Relaxed structures: MgRh2Si

One point defect at a time was put into MgRh2Si: Mg vacancy; Rh-on-Mg antisite; Rh-on-Si antisite. The perfect cell has 32 atoms. Its lattice was held, and the atoms relaxed.

MgRh2Si (P4/mmm), relaxed in PBEsol:
{"group": "P4/mmm", "cell": {"a": 2.911, "c": 6.413}, "sites": [["Mg", "1a", 0, 0, 0], ["Rh", "2h", 0.5, 0.5, 0.2838], ["Si", "1b", 0, 0, 0.5]]}

A neutral Mg vacancy in MgRh2Si (P4/mmm), 32-atom cell, relaxed in r2SCAN (doubtful: the result may have an error that comes from the set-up or the analysis):
{"group": "I4/mmm", "cell": {"a": 8.288, "c": 12.696}, "sites": [["Mg", "2b", 0, 0, 0.5], ["Mg", "4c", 0, 0.5, 0], ["Mg", "8h", 0.2388, 0.2388, 0], ["Rh", "16n", 0, 0.2494, 0.3628], ["Rh", "16n", 0, 0.2508, 0.1451], ["Si", "4d", 0, 0.5, 0.25], ["Si", "4e", 0, 0, 0.2523], ["Si", "8f", 0.25, 0.25, 0.25]]}

A neutral Mg vacancy in MgRh2Si (P4/mmm), 32-atom cell, relaxed in PBEsol (doubtful: the result may have an error that comes from the set-up or the analysis):
{"group": "I4/mmm", "cell": {"a": 8.233, "c": 12.825}, "sites": [["Mg", "2b", 0, 0, 0.5], ["Mg", "4c", 0, 0.5, 0], ["Mg", "8h", 0.2372, 0.2372, 0], ["Rh", "16n", 0, 0.2496, 0.3622], ["Rh", "16n", 0, 0.2508, 0.1461], ["Si", "4d", 0, 0.5, 0.25], ["Si", "4e", 0, 0, 0.2529], ["Si", "8f", 0.25, 0.25, 0.25]]}

A neutral Rh-on-Mg antisite in MgRh2Si (P4/mmm), 32-atom cell, relaxed in r2SCAN (doubtful: the result may have an error that comes from the set-up or the analysis):
{"group": "I4/mmm", "cell": {"a": 8.288, "c": 12.696}, "sites": [["Mg", "2b", 0, 0, 0.5], ["Mg", "4c", 0, 0.5, 0], ["Mg", "8h", 0.2361, 0.2361, 0], ["Rh", "2a", 0, 0, 0], ["Rh", "16n", 0, 0.2445, 0.1505], ["Rh", "16n", 0, 0.2529, 0.3668], ["Si", "4d", 0, 0.5, 0.25], ["Si", "4e", 0, 0, 0.2636], ["Si", "8f", 0.25, 0.25, 0.25]]}

A neutral Rh-on-Mg antisite in MgRh2Si (P4/mmm), 32-atom cell, relaxed in PBEsol (doubtful: the result may have an error that comes from the set-up or the analysis):
{"group": "I4/mmm", "cell": {"a": 8.233, "c": 12.825}, "sites": [["Mg", "2b", 0, 0, 0.5], ["Mg", "4c", 0, 0.5, 0], ["Mg", "8h", 0.2354, 0.2354, 0], ["Rh", "2a", 0, 0, 0], ["Rh", "16n", 0, 0.2434, 0.151], ["Rh", "16n", 0, 0.2535, 0.3658], ["Si", "4d", 0, 0.5, 0.25], ["Si", "4e", 0, 0, 0.264], ["Si", "8f", 0.25, 0.25, 0.25]]}

A neutral Rh-on-Si antisite in MgRh2Si (P4/mmm), 32-atom cell, relaxed in r2SCAN:
{"group": "I4/mmm", "cell": {"a": 8.288, "c": 12.696}, "sites": [["Mg", "4d", 0, 0.5, 0.25], ["Mg", "4e", 0, 0, 0.2446], ["Mg", "8f", 0.25, 0.25, 0.25], ["Rh", "2a", 0, 0, 0], ["Rh", "16n", 0, 0.247, 0.391], ["Rh", "16n", 0, 0.2613, 0.1108], ["Si", "2b", 0, 0, 0.5], ["Si", "4c", 0, 0.5, 0], ["Si", "8h", 0.2447, 0.2447, 0]]}

A neutral Rh-on-Si antisite in MgRh2Si (P4/mmm), 32-atom cell, relaxed in PBEsol:
{"group": "I4/mmm", "cell": {"a": 8.233, "c": 12.825}, "sites": [["Mg", "4d", 0, 0.5, 0.25], ["Mg", "4e", 0, 0, 0.2449], ["Mg", "8f", 0.25, 0.25, 0.25], ["Rh", "2a", 0, 0, 0], ["Rh", "16n", 0, 0.2474, 0.3919], ["Rh", "16n", 0, 0.2606, 0.1102], ["Si", "2b", 0, 0, 0.5], ["Si", "4c", 0, 0.5, 0], ["Si", "8h", 0.2447, 0.2447, 0]]}
